Trigonal Co10NiPd from first principles

This crystal was derived from Co10NiCu (P3m1; itself made from Co by substitution) by replacing Cu by Pd.

The geometry is from PBE (VASP, 500 eV cutoff) under symmetry constraints. Values from the machine-learned potential PET-OMat-S follow a separate relaxation.

Computing times, on virtual CPUs of a shared server
Method | k-points | One run
PBE (VASP) | 14×14×1 | 2.4 min on 8 CPUs
PET-OMat-S | n/a | under 1 s on 1 CPU
One run is the wall time to compute the 12-atom cell from scratch, at fixed geometry with those k-points, plus any analysis of its bands, orbitals and charges, which differs between methods.

The density of states is a broadened average over interpolated bands, and can be 20% or more from the value at the Fermi level itself. The spins were started parallel, and another order may lie lower.

The crystal is trigonal (P3m1). Its primitive cell in extended XYZ format, in Å:
12
Lattice="-1.2673 2.1951 0 -1.2673 -2.1951 0 0 0 24.3874" pbc="T T T"
Co -1.267 -0.732 1.114
Co -1.267 0.732 3.082
Co -1.267 -0.732 5.094
Co -1.267 0.732 7.073
Co -1.267 -0.732 9.075
Co -1.267 0.732 11.053
Co -1.267 -0.732 13.07
Co -1.267 0.732 15.024
Co -1.267 0.732 19.522
Co -1.267 -0.732 21.461
Ni -1.267 0.732 23.485
Pd -1.267 -0.732 17.271

Property | PBE | PET-OMat-S
Formation energy (eV/atom) | 0.037 | 0.032
Spin moment per atom (μB) | 1.46 | n/a
Volume per atom (Å³) | 11.31 | 11.27
Bulk modulus (GPa) | n/a | 161
Density of states within 0.4 eV of E_F (states/eV per atom) | 0.98 | n/a

It has no band gap in PBE, and the states at the Fermi level are mainly Co d. Local-orbital PBE in the program CP2K has no result, as it didn't converge within the allowed steps.

At 0 K, PET-OMat-S finds no imaginary vibration at the zone centre. In PBE it is unstable against its elements.